Relaxed structures: CdZnSe2

In CdZnSe2, every Se atom was replaced by S or Te. Each began in the structure of CdZnSe2, and the atoms and the lattice relaxed within its symmetry.

CdZnSe2 (P-4m2), relaxed in PBEsol+D3(BJ) (Quantum ESPRESSO):
{"group": "P-4m2", "cell": {"a": 4.073, "c": 5.855}, "sites": [["Cd", "1c", 0.5, 0.5, 0.5], ["Se", "2g", 0, 0.5, 0.7739], ["Zn", "1a", 0, 0, 0]]}

CdZnSe2 (P-4m2), relaxed in PBE+D4 (CP2K):
{"group": "P-4m2", "cell": {"a": 4.157, "c": 5.971}, "sites": [["Cd", "1c", 0.5, 0.5, 0.5], ["Se", "2g", 0, 0.5, 0.7739], ["Zn", "1a", 0, 0, 0]]}

CdZnS2 (P-4m2), relaxed in PBEsol+D3(BJ) (Quantum ESPRESSO):
{"group": "P-4m2", "cell": {"a": 3.884, "c": 5.605}, "sites": [["Cd", "1c", 0.5, 0.5, 0.5], ["S", "2g", 0, 0.5, 0.7761], ["Zn", "1a", 0, 0, 0]]}

CdZnS2 (P-4m2), relaxed in r2SCAN (GPAW):
{"group": "P-4m2", "cell": {"a": 3.949, "c": 5.7}, "sites": [["Cd", "1c", 0.5, 0.5, 0.5], ["S", "2g", 0, 0.5, 0.7764], ["Zn", "1a", 0, 0, 0]]}

CdZnS2 (P-4m2), relaxed in PBE+D4 (CP2K):
{"group": "P-4m2", "cell": {"a": 3.954, "c": 5.724}, "sites": [["Cd", "1c", 0.5, 0.5, 0.5], ["S", "2g", 0, 0.5, 0.7772], ["Zn", "1a", 0, 0, 0]]}

CdZnTe2 (P-4m2), relaxed in PBE+D4 (CP2K):
{"group": "P-4m2", "cell": {"a": 4.46, "c": 6.384}, "sites": [["Cd", "1c", 0.5, 0.5, 0.5], ["Te", "2g", 0, 0.5, 0.7706], ["Zn", "1a", 0, 0, 0]]}

CdZnS2 (P-4m2), held on the lattice of CdZnSe2, relaxed in PBEsol+D3(BJ) (Quantum ESPRESSO):
{"group": "P-4m2", "cell": {"a": 4.075, "c": 5.857}, "sites": [["Cd", "1c", 0.5, 0.5, 0.5], ["S", "2g", 0, 0.5, 0.7744], ["Zn", "1a", 0, 0, 0]]}

CdZnS2 (P-4m2), held on the lattice of CdZnSe2, relaxed in PBE+D4 (CP2K):
{"group": "P-4m2", "cell": {"a": 4.157, "c": 5.972}, "sites": [["Cd", "1c", 0.5, 0.5, 0.5], ["S", "2g", 0, 0.5, 0.776], ["Zn", "1a", 0, 0, 0]]}
